Relaxed structures: Zn2SnGeN4

One point defect at a time was put into Zn2SnGeN4: N vacancy (site 1 of 4); N vacancy (site 4 of 4); Zn vacancy (site 2 of 2). The perfect cell has 32 atoms. Its lattice was held, and the atoms relaxed.

Zn2SnGeN4 (Pc), relaxed in PBE:
{"group": "Pc", "cell": {"a": 5.393, "b": 5.713, "c": 8.549, "beta": 129.04}, "sites": [["Ge", "2a", 0.6246, 0.169, 0.1248], ["N", "2a", 0.2767, 0.1741, 0.1266], ["N", "2a", 0.502, 0.3247, 0.8901], ["N", "2a", 0.7413, 0.1413, 0.6234], ["N", "2a", 0.9769, 0.3213, 0.3598], ["Sn", "2a", 0.8739, 0.332, 0.8736], ["Zn", "2a", 0.1266, 0.1582, 0.6257], ["Zn", "2a", 0.376, 0.3253, 0.376]]}

A neutral N vacancy (site 1 of 4) in Zn2SnGeN4 (Pc), 32-atom cell, relaxed in PBE:
31
Lattice="5.3932 5.7133 -0.0031 -5.3932 5.7133 0.0031 5.3893 0 6.637" pbc="T T T"
N 2.085 6.532 0.812
Zn 5.149 6.649 0.837
N -0.802 4.702 0.864
Ge 2.692 4.746 0.86
N 4.597 4.714 0.854
Ge -2.706 4.775 0.864
Zn 0.01 6.605 0.862
Sn 2.641 1.823 2.253
N 2.078 3.894 2.416
N 2.054 9.578 2.42
Zn 5.379 3.819 2.514
Zn 0.025 3.857 2.516
Sn 2.669 7.604 2.508
N -0.611 7.553 2.601
N 4.785 7.567 2.596
N 4.766 4.901 4.144
Ge 5.425 6.662 4.139
N 7.301 6.731 4.09
Zn 2.697 10.549 4.141
Zn 2.706 4.777 4.161
N -0.634 4.893 4.16
Ge -0.011 6.667 4.15
N 1.89 6.691 4.226
N 4.779 1.832 5.722
N 4.779 7.539 5.713
Zn 2.764 7.704 5.718
Sn 5.386 3.827 5.812
Zn 8.084 7.568 5.764
Sn 5.421 9.532 5.812
N 2.115 3.844 5.92
N 7.486 3.885 5.917

A neutral N vacancy (site 4 of 4) in Zn2SnGeN4 (Pc), 32-atom cell, spin-polarized, relaxed in PBE:
31
Lattice="5.3932 5.7133 -0.0031 -5.3932 5.7133 0.0031 5.3893 0 6.637" pbc="T T T"
Zn -0.027 0.928 0.828
Ge -2.668 4.727 0.805
N -0.793 4.702 0.803
Ge 2.669 4.732 0.814
N -3.337 6.518 0.837
N 2.048 6.533 0.827
N 4.586 4.74 0.875
Zn -0.006 6.597 0.854
N 2.045 3.896 2.432
N 2.049 9.588 2.368
Sn 2.688 1.927 2.486
Zn -0.015 3.866 2.485
Zn 5.372 3.863 2.523
Sn 2.69 7.604 2.483
N -0.612 7.571 2.602
N 4.783 7.587 2.591
Zn 2.714 10.614 3.967
Ge 5.373 6.679 4.137
Zn 2.703 4.783 4.174
N -0.677 4.907 4.157
N 4.732 4.922 4.151
Ge -0.035 6.698 4.18
N 1.86 6.704 4.162
N 7.266 6.711 4.17
N 4.746 1.859 5.724
N 4.739 7.564 5.71
Sn 5.615 3.823 5.773
Zn 2.758 7.33 5.802
Zn 8.099 7.592 5.83
Sn 5.365 9.547 5.829
N 2.059 3.857 5.907

A neutral Zn vacancy (site 2 of 2) in Zn2SnGeN4 (Pc), 32-atom cell, spin-polarized, relaxed in PBE:
31
Lattice="5.3932 5.7133 -0.0031 -5.3932 5.7133 0.0031 5.3893 0 6.637" pbc="T T T"
Zn -0.018 0.909 0.809
Ge -2.695 4.734 0.826
N -0.813 4.707 0.84
N 4.578 4.718 0.84
Ge 2.693 4.775 0.829
Zn -0.005 6.604 0.841
N 2.07 6.557 0.845
N -3.422 6.444 0.929
Sn 2.705 1.921 2.431
N 2.058 3.891 2.384
N 2.061 9.594 2.402
Zn 0 3.854 2.496
Zn 5.392 3.85 2.488
Sn 2.702 7.625 2.533
N -0.606 7.568 2.58
N 4.791 7.57 2.592
N -0.652 4.897 4.131
N 4.755 4.886 4.131
N 1.845 6.617 4.091
Ge -0.014 6.67 4.145
Ge 5.403 6.652 4.127
N 7.297 6.717 4.127
Zn 2.687 10.526 4.144
Zn 2.701 4.817 4.19
N 4.746 1.833 5.701
N 4.948 7.509 5.726
Sn 5.414 3.805 5.8
Zn 8.067 7.586 5.813
Sn 5.358 9.523 5.794
N 2.075 3.857 5.912
N 7.459 4.036 5.878
